Crystal record: EuNd4Co10As10 (I4/mmm)

The starting structure is that of PrLa4Co10P10 (I4/mmm), with Pr replaced by Eu, P replaced by As, and La replaced by Nd.

Method
VASP relaxed the atoms and the lattice in PBE+U, with PBE PAW potentials (Co, As, Nd_3, Eu), a 520 eV cutoff, Gaussian smearing of 0.1 eV, U = 6 eV on Eu f and 6×6×6 k-points along the computed cell's own vectors. The spins are collinear and spin–orbit coupling is left out, so no moment has an orbital part. An atom's moment is the part within a sphere round it, so the atoms' moments needn't add up to the cell's. In a test, such moments on V to Ni lay typically 0.2 to 0.4 μB from measured ordered moments. In a test, a search of spin orders like the one below ended with antiparallel spins for three in four known antiferromagnets, and with parallel ones for seven in eight ferromagnets.

Computing times, on virtual CPUs of a shared server
Method | k-points | Work | Runs | Total CPU time
PBE+U (VASP) | 6×6×6 | 1 cell of 25 atoms, relaxed | 8 | 64 h
A total includes any relaxation, mostly from another method's geometry, and further runs for band edges, spin states, other properties or references, whose cells and meshes can differ.

The 4f electrons of Nd are frozen in the core, as in Nd³⁺, so no computed moment includes theirs. By Hund's rules the free ion has 3.27 μB, from spin and orbit together, and a crystal's field can lower that. The PBE+U formation energy is against the pure elements, each relaxed by the same method, and has no fitted corrections. In a test on known compounds, such values lay typically 0.05 eV per atom from measured enthalpies, and over 0.18 in one case of ten. It doesn't show whether the crystal is stable against other compounds.

Structure
The crystal is tetragonal, I4/mmm (No. 139), with a = 4.047 Å, c = 51.684 Å. These and the sites are of the conventional cell, and the computed one has 25 atoms.

Element | Site | Position | Spin moment in PBE+U, without the 4f electrons of Nd (μB)
Co | 8g | 0, 1/2, 0.0521 | 0.73
Co | 8g | 0, 1/2, 0.1509 | 0.84
Co | 4d | 0, 1/2, 1/4 | 0.82
As | 4e | 0, 0, 0.4709 | 0.00
As | 4e | 0, 0, 0.1282 | 0.01
As | 4e | 0, 0, 0.2727 | 0.02
As | 4e | 0, 0, 0.3263 | 0.02
As | 4e | 0, 0, 0.0745 | 0.00
Nd | 4e | 0, 0, 0.3982 | 0.03
Nd | 4e | 0, 0, 0.2004 | 0.03
Eu | 2a | 0, 0, 0 | 6.72

Results
Property | Method and value
Net spin moment of the 25-atom cell, without the 4f electrons of Nd | PBE+U gives 15.27 μB
Formation energy | PBE+U gives −0.704 eV/atom
Volume | PBE+U gives 16.93 Å³ per atom

In PBE+U the state given has parallel spins, and no gap or one of under 0.1 eV. Its spins started with sizes of 2.5 μB on Co and 7 μB on Eu. The crystal was first relaxed from a start with the spin of Eu opposed to those of the 3d metals, and two other patterns of signs were then tried at that geometry. The lower lay 1 meV per atom of Co or Eu below the first state, so it was relaxed in its turn and is the one given. The first had antiparallel spins that don't cancel, with a net moment of 1.31 μB for this cell. So small a difference leaves the true order open. The relaxation kept the symmetry of the atoms and their starting spins. Any distortions of under 0.02 Å were then averaged out.